Relaxed structures: GaAs

Biaxial strain was applied to GaAs in the (110) plane. Positive strain is tensile. The atoms and the rest of the lattice relaxed, so that the only stress is the imposed one.

GaAs (F-43m), -1.2% biaxial strain in the (110) plane, relaxed in PBE (VASP):
{"group": "Imm2", "cell": {"a": 4.015, "b": 4.091, "c": 5.679}, "sites": [["As", "2b", 0, 0.5, 0.2487], ["Ga", "2a", 0, 0, 0.0013]]}

GaAs (F-43m), +1.2% biaxial strain in the (110) plane, relaxed in PBE (VASP):
{"group": "Imm2", "cell": {"a": 4.042, "b": 4.113, "c": 5.817}, "sites": [["As", "2b", 0, 0.5, 0.2489], ["Ga", "2a", 0, 0, 0.0011]]}

GaAs (F-43m), +2.4% biaxial strain in the (110) plane, relaxed in PBE (VASP):
{"group": "Imm2", "cell": {"a": 4.021, "b": 4.162, "c": 5.886}, "sites": [["As", "2b", 0, 0.5, 0.248], ["Ga", "2a", 0, 0, 0.002]]}

GaAs (F-43m), +2.4% biaxial strain in the (110) plane, other dimensions held, relaxed in PBE (VASP):
{"group": "Imm2", "cell": {"a": 4.064, "b": 4.162, "c": 5.886}, "sites": [["As", "2b", 0, 0.5, 0.2487], ["Ga", "2a", 0, 0, 0.0013]]}
